Relaxed structures: Re2SSe3

In a sheet of Re2SSe3, every Re atom was replaced by Nb, Mo or Sn. Each began in the structure of Re2SSe3, and the atoms and the in-plane lattice relaxed within its symmetry.

A sheet of Nb2SSe3, held on the lattice of Re2SSe3, relaxed in PBEsol (VASP):
6
Lattice="3.0802 0 0 0 5.8283 0 0 0 16.384" pbc="T T F"
Se 0.77 5.262 6.382
S 2.31 2.366 6.606
Nb 2.31 0.489 8.185
Nb 0.77 3.361 8.174
Se 2.31 2.352 9.971
Se 0.77 5.277 9.953
